HfZr2Ir6Co3 (C2/m)

This crystal was modelled from HfIr2Co (P4/mmm) by replacing 66.7% of the Hf by Zr in an ordered pattern.

The DFT code relaxed the cell in r2SCAN, with the DFT code's soft PAW datasets, plane waves to 500 eV, Gaussian smearing of 0.1 eV. A copy was also relaxed with the hybrid HISS and PBEsol.

Computing times, on virtual CPUs of a shared AMD EPYC server
Method | k-points | One run
r2SCAN | 7×7×5 | 2.7 min on 1 CPU
PBEsol | 7×7×5 | 97 s on 1 CPU
r2SCAN+rVV10 | 7×7×5 | 78 s on 1 CPU
HISS | 7×7×5 | 2.7 min on 12 CPUs
One run is the wall time to compute the 12-atom cell from scratch, at fixed geometry with those k-points, plus any analysis of its bands, orbitals and charges, which differs between methods.

The properties listed below are for a state with no moment on Co. HISS tends to make a metal's bands too wide and its moments too large, so a GGA is often nearer to measurement. HISS is a doubly range-separated hybrid on PBE, with exact exchange only at middle range. The density of states is a broadened average over interpolated bands, and can be 20% or more from the value at the Fermi level itself.

Formation energy (eV/atom): r2SCAN gives −0.548, PBEsol gives −0.561
Volume per atom (Å³): r2SCAN gives 14.56, HISS gives 14.28, PBEsol gives 14.32
Bulk modulus (GPa): PBEsol gives 269
Density of states within 0.4 eV of E_F (states/eV per atom): r2SCAN gives 0.88, HISS gives 0.46, PBEsol gives 0.99
Shear modulus (GPa): PBEsol gives 141
Debye temperature from elasticity (K): PBEsol gives 401

It has no band gap in r2SCAN, and the states at the Fermi level are mainly Ir d and Co d. It has none in HISS either. The machine-learned potential SevenNet-0 disagrees on the shear modulus, giving 59 GPa.

At 0 K, r2SCAN finds no imaginary vibration at the zone centre.

The crystal is monoclinic (C2/m). Its primitive cell in fractional coordinates:
a, b, c = 5.469, 5.469, 6.713 Å; α, β, γ = 90.65°, 90.65°, 60.46°
Co 0.1671 0.1671 0.6658
Co 0.4996 0.4996 0.0009
Co 0.8333 0.8333 0.3333
Zr 0.0004 0.0004 0.999
Zr 0.6663 0.6663 0.6677
Hf 0.3333 0.3333 0.3333
Ir 0.0011 0.5001 0.0011
Ir 0.3333 0.8333 0.3333
Ir 0.6656 0.1665 0.6656
Ir 0.5001 0.0011 0.0011
Ir 0.8333 0.3333 0.3333
Ir 0.1665 0.6656 0.6656